Computed properties of TiSn2S6 (R-3)

The starting structure is that of SnS2 (P-3m1), with 1/3 of the Sn replaced by Ti in one ordered arrangement.

We optimised the atoms and lattice with plane-wave HSE06+D3 in VASP, keeping the symmetry. We then ran MVS (VASP) and r2SCAN+rVV10 (VASP) on the result. For comparison we relaxed it with r2SCAN+D3(BJ) (VASP).

Computing times, on virtual CPUs of a shared AMD EPYC server
Method | k-points | One run
HSE06+D3 (VASP) | 3×3×3 | not given
r2SCAN+D3(BJ) (VASP) | 7×7×7 | not given
MVS (VASP) | 7×7×7 | not given
r2SCAN+rVV10 (VASP) | 7×7×7 | not given
PBEsol+DMFT (w2dynamics) | 8×8×8 | 9.6 min on 8 CPUs
One run is the wall time to compute the 9-atom cell from scratch, at fixed geometry with those k-points, plus any analysis of its bands, orbitals and charges, which differs between methods. Semilocal runs correct the energies, forces and stresses of HSE06+D3 (VASP) for a coarse k-mesh, and a single run's time leaves them out. DMFT's k-points and times are for primitive cells, which can have fewer atoms, and one run covers its bands and all the iterations of its loop.

The formation energy's elemental references include the S8 molecule. HSE06+D3 (VASP): In tests on layered crystals, this functional mostly had a layer's own lattice within 1%, but put the layers 2 to 3% too far apart. MVS is the meta-GGA “made very simple”, a forerunner of SCAN. The HSE06+D3 k-mesh is coarse, which can put its gap about 0.05 eV off.

The crystal is trigonal (R-3). Its primitive cell in extended XYZ format, in Å:
9
Lattice="3.1073 1.794 6.0143 -3.1073 1.794 6.0143 0 -3.588 6.0143" pbc="T T T"
S -0.998 -1.856 7.44
S 1.108 -1.793 10.603
S 2.106 0.063 7.44
S -2.106 -0.063 10.603
S -1.108 1.793 7.44
S 0.998 1.856 10.603
Ti 0 0 0
Sn 0 0 12.031
Sn 0 0 6.012

Property | HSE06+D3 | r2SCAN+D3(BJ) | MVS | r2SCAN+rVV10
Band gap (eV) | 1.14 | 0.33 | 0.66 | 0.47
Formation energy (eV/atom) | n/a | −0.837 | n/a | n/a
Volume per atom (Å³) | 22.35 | 21.98 | n/a | n/a

In HSE06+D3 the valence edge is mainly S p. Local-orbital LDA in the program GPAW disagrees on the band gap, giving 0.00 eV. LDA in the program VASP disagrees on the band gap, giving 0.00 eV. Dynamical mean-field theory (PBEsol+DMFT in w2dynamics; U = 3.7 eV and J = 0.57 eV on Ti d; a static U of 3 eV on S p) describes the paramagnet at 600 K. Such results depend on U and J, and a gap is typically 0.6 eV off. The paramagnet is an insulator, whose states are 3% Ti d just below the gap and 66% just above. It has a gap of about 0.6 eV and no large unscreened d moment.